Relaxed structures: CdZnTe2

In CdZnTe2, every Te atom was replaced by S or Se. Each began in the structure of CdZnTe2, and the atoms and the lattice relaxed within its symmetry.

CdZnTe2 (P-3m1), relaxed in rev-vdW-DF2 (VASP):
{"group": "P-3m1", "cell": {"a": 4.459, "c": 14.45}, "sites": [["Cd", "2d", "1/3", "2/3", 0.9339], ["Te", "2d", "1/3", "2/3", 0.1452], ["Te", "2d", "1/3", "2/3", 0.6275], ["Zn", "2d", "1/3", "2/3", 0.4329]]}

CdZnTe2 (P-3m1), relaxed in LDA (GPAW):
{"group": "P-3m1", "cell": {"a": 4.339, "c": 14.035}, "sites": [["Cd", "2d", "1/3", "2/3", 0.0651], ["Te", "2d", "1/3", "2/3", 0.3718], ["Te", "2d", "1/3", "2/3", 0.8537], ["Zn", "2d", "1/3", "2/3", 0.5666]]}

CdZnTe2 (P-3m1), relaxed in r2SCAN+rVV10 (VASP):
{"group": "P-3m1", "cell": {"a": 4.444, "c": 14.469}, "sites": [["Cd", "2d", "1/3", "2/3", 0.9335], ["Te", "2d", "1/3", "2/3", 0.1433], ["Te", "2d", "1/3", "2/3", 0.6249], ["Zn", "2d", "1/3", "2/3", 0.4332]]}

CdZnTe2 (P-3m1), relaxed in optB88-vdW (SIESTA):
{"group": "P-3m1", "cell": {"a": 4.47, "c": 14.177}, "sites": [["Cd", "2d", "1/3", "2/3", 0.0665], ["Te", "2d", "1/3", "2/3", 0.3717], ["Te", "2d", "1/3", "2/3", 0.8517], ["Zn", "2d", "1/3", "2/3", 0.5697]]}

CdZnS2 (P-3m1), unstable to distortion according to a learned potential, relaxed in rev-vdW-DF2 (VASP):
{"group": "P-3m1", "cell": {"a": 4.192, "c": 11.722}, "sites": [["Cd", "2d", "1/3", "2/3", 0.1061], ["S", "2d", "1/3", "2/3", 0.3839], ["S", "2d", "1/3", "2/3", 0.8578], ["Zn", "2d", "1/3", "2/3", 0.5999]]}

CdZnS2 (P-3m1), unstable to distortion according to a learned potential, relaxed in r2SCAN+rVV10 (VASP):
{"group": "P-3m1", "cell": {"a": 4.204, "c": 11.384}, "sites": [["Cd", "2d", "1/3", "2/3", 0.883], ["S", "2d", "1/3", "2/3", 0.1394], ["S", "2d", "1/3", "2/3", 0.6159], ["Zn", "2d", "1/3", "2/3", 0.3947]]}

CdZnS2 (P-3m1), unstable to distortion according to a learned potential, relaxed in optB88-vdW (SIESTA):
{"group": "P-3m1", "cell": {"a": 4.23, "c": 11.333}, "sites": [["Cd", "2d", "1/3", "2/3", 0.8896], ["S", "2d", "1/3", "2/3", 0.144], ["S", "2d", "1/3", "2/3", 0.6166], ["Zn", "2d", "1/3", "2/3", 0.3927]]}

CdZnSe2 (P-3m1), relaxed in rev-vdW-DF2 (VASP):
{"group": "P-3m1", "cell": {"a": 4.256, "c": 13.185}, "sites": [["Cd", "2d", "1/3", "2/3", 0.9223], ["Se", "2d", "1/3", "2/3", 0.1454], ["Se", "2d", "1/3", "2/3", 0.6218], ["Zn", "2d", "1/3", "2/3", 0.423]]}

CdZnSe2 (P-3m1), relaxed in LDA (GPAW):
{"group": "P-3m1", "cell": {"a": 4.146, "c": 12.838}, "sites": [["Cd", "2d", "1/3", "2/3", 0.9238], ["Se", "2d", "1/3", "2/3", 0.1466], ["Se", "2d", "1/3", "2/3", 0.6226], ["Zn", "2d", "1/3", "2/3", 0.4234]]}

CdZnSe2 (P-3m1), relaxed in r2SCAN+rVV10 (VASP):
{"group": "P-3m1", "cell": {"a": 4.242, "c": 13.056}, "sites": [["Cd", "2d", "1/3", "2/3", 0.9202], ["Se", "2d", "1/3", "2/3", 0.144], ["Se", "2d", "1/3", "2/3", 0.6201], ["Zn", "2d", "1/3", "2/3", 0.4216]]}

CdZnSe2 (P-3m1), relaxed in optB88-vdW (SIESTA):
{"group": "P-3m1", "cell": {"a": 4.307, "c": 12.588}, "sites": [["Cd", "2d", "1/3", "2/3", 0.0826], ["Se", "2d", "1/3", "2/3", 0.3801], ["Se", "2d", "1/3", "2/3", 0.8503], ["Zn", "2d", "1/3", "2/3", 0.5888]]}

CdZnSe2 (P-3m1), held on the lattice of CdZnTe2, relaxed in rev-vdW-DF2 (VASP):
{"group": "P-3m1", "cell": {"a": 4.459, "c": 14.448}, "sites": [["Cd", "2d", "1/3", "2/3", 0.9237], ["Se", "2d", "1/3", "2/3", 0.1253], ["Se", "2d", "1/3", "2/3", 0.6058], ["Zn", "2d", "1/3", "2/3", 0.4282]]}

CdZnSe2 (P-3m1), held on the lattice of CdZnTe2, relaxed in r2SCAN+rVV10 (VASP):
{"group": "P-3m1", "cell": {"a": 4.443, "c": 14.471}, "sites": [["Cd", "2d", "1/3", "2/3", 0.0771], ["Se", "2d", "1/3", "2/3", 0.3955], ["Se", "2d", "1/3", "2/3", 0.8774], ["Zn", "2d", "1/3", "2/3", 0.5706]]}

CdZnSe2 (P-3m1), held on the lattice of CdZnTe2, relaxed in optB88-vdW (SIESTA):
{"group": "P-3m1", "cell": {"a": 4.468, "c": 14.173}, "sites": [["Cd", "2d", "1/3", "2/3", 0.9247], ["Se", "2d", "1/3", "2/3", 0.1289], ["Se", "2d", "1/3", "2/3", 0.6065], ["Zn", "2d", "1/3", "2/3", 0.4241]]}
